Relaxed structures: NiCu

One point defect at a time was put into NiCu: Cu vacancy; H interstitial. The perfect cell has 32 atoms. Its lattice was held, and the atoms relaxed.

NiCu (R-3m), relaxed in r2SCAN (VASP):
{"group": "R-3m", "cell": {"a": 2.481, "c": 12.246}, "sites": [["Cu", "3b", 0, 0, 0.5], ["Ni", "3a", 0, 0, 0]]}

A neutral Cu vacancy in NiCu (R-3m), 32-atom cell, relaxed in r2SCAN (VASP):
{"group": "R-3m", "cell": {"a": 9.924, "c": 12.246}, "sites": [["Cu", "9d", 0, 0.5, 0.5], ["Cu", "18g", 0, 0.2453, 0.5], ["Cu", "18h", 0.0839, 0.1677, 0.1666], ["Ni", "3a", 0, 0, 0], ["Ni", "9e", 0, 0.5, 0], ["Ni", "18f", 0, 0.2511, 0], ["Ni", "18h", 0.0821, 0.1642, 0.6658]]}

A neutral H interstitial in NiCu (R-3m), 32-atom cell, spin-polarized, relaxed in r2SCAN (VASP):
{"group": "R3m", "cell": {"a": 9.924, "c": 12.246}, "sites": [["Cu", "3a", 0, 0, 0.5], ["Cu", "9b", 0.001, 0.5005, 0.4991], ["Cu", "9b", 0.0849, 0.1698, 0.1641], ["Cu", "9b", 0.1663, 0.0832, 0.8327], ["Cu", "18c", 0.0007, 0.2505, 0.4997], ["H", "3a", 0, 0, 0.2724], ["Ni", "3a", 0, 0, 0.9987], ["Ni", "9b", 0.0832, 0.1664, 0.6661], ["Ni", "9b", 0.1679, 0.3357, 0.333], ["Ni", "9b", 0.1718, 0.0859, 0.3338], ["Ni", "18c", 0.0838, 0.4164, 0.6658]]}

A neutral H interstitial in NiCu (R-3m), 32-atom cell, spin-polarized, relaxed in PBEsol (VASP):
{"group": "R3m", "cell": {"a": 9.893, "c": 12.204}, "sites": [["Cu", "3a", 0, 0, 0.5], ["Cu", "9b", 0.001, 0.5005, 0.4991], ["Cu", "9b", 0.0848, 0.1697, 0.1643], ["Cu", "9b", 0.1663, 0.0832, 0.8328], ["Cu", "18c", 0.0007, 0.2505, 0.4998], ["H", "3a", 0, 0, 0.2696], ["Ni", "3a", 0, 0, 0.9988], ["Ni", "9b", 0.0833, 0.1665, 0.6661], ["Ni", "9b", 0.1677, 0.3355, 0.3331], ["Ni", "9b", 0.1716, 0.0858, 0.334], ["Ni", "18c", 0.0838, 0.4164, 0.6659]]}
